Crystal record: AgTaN2 (I-42d)

This crystal was modelled from NaTaN2 (I-42d) by replacing Na by Ag.

VASP relaxed the cell in PBEsol, with PBE PAW potentials (N, Ag, Ta_pv), a 520 eV cutoff, Gaussian smearing of 0.02 eV. That geometry also served for the hybrid HSE06 (Quantum ESPRESSO). A copy was also relaxed with the machine-learned potential PET-OMAD-S.

Computing times, on virtual CPUs of a shared Intel Xeon server
Method | k-points | One run
PBEsol (VASP) | 6×6×6 | not given
r2SCAN (Quantum ESPRESSO) | 6×6×6 | 13 min on 8 CPUs
HSE06 (Quantum ESPRESSO) | 3×3×3 | 9.5 min on 16 CPUs
HSE12s (VASP) | 3×3×3 | not given
PET-OMAD-S | n/a | under 1 s on 1 CPU
One run is the wall time to compute the 8-atom cell from scratch, at fixed geometry with those k-points, plus any analysis of its bands, orbitals and charges, which differs between methods. Semilocal runs correct the energies, forces and stresses of HSE12s (VASP) for a coarse k-mesh, and a single run's time leaves them out.

The HSE06 k-mesh misses a band edge, which was reached by a step of 0.20 eV along the PBEsol bands.

{"space_group": "I-42d (No. 122)", "abc_angstrom": [4.978, 4.978, 9.325], "angles": [90, 90, 90], "sites": [["N", "8d", 0.25, 0.1878, 0.375], ["Ag", "4a", 0, 0, 0], ["Ta", "4b", 0, 0, 0.5]]}

Ta has 4 N at 1.94 Å; Ag has 4 N at 2.31 Å.

Property | Method and value
Band gap (eV) | PBEsol gives 0.96, HSE06 gives 1.80
Formation energy (eV/atom) | PBEsol gives −0.461, PET-OMAD-S gives −0.469
Volume per atom (Å³) | PBEsol gives 14.44, PET-OMAD-S gives 14.37
Mean static permittivity | PBEsol gives 14.0
Bulk modulus (GPa) | PBEsol gives 132, PET-OMAD-S gives 136
Harmonic-mean electron mass (m_e) | PBEsol gives 0.395

In PBEsol the gap is indirect; the valence edge is mainly Ag d and N p; the conduction edge is mainly Ta d. In GPAW, PBEsol gives a formation energy of −0.413 eV/atom. The hybrid HSE12s in the program VASP disagrees on the band gap, giving 2.41 eV.

A sample of this composition has been made, with a cell that fits R-3m (Miura et al., 2011).

At 0 K, PBEsol finds no imaginary vibration at the zone centre.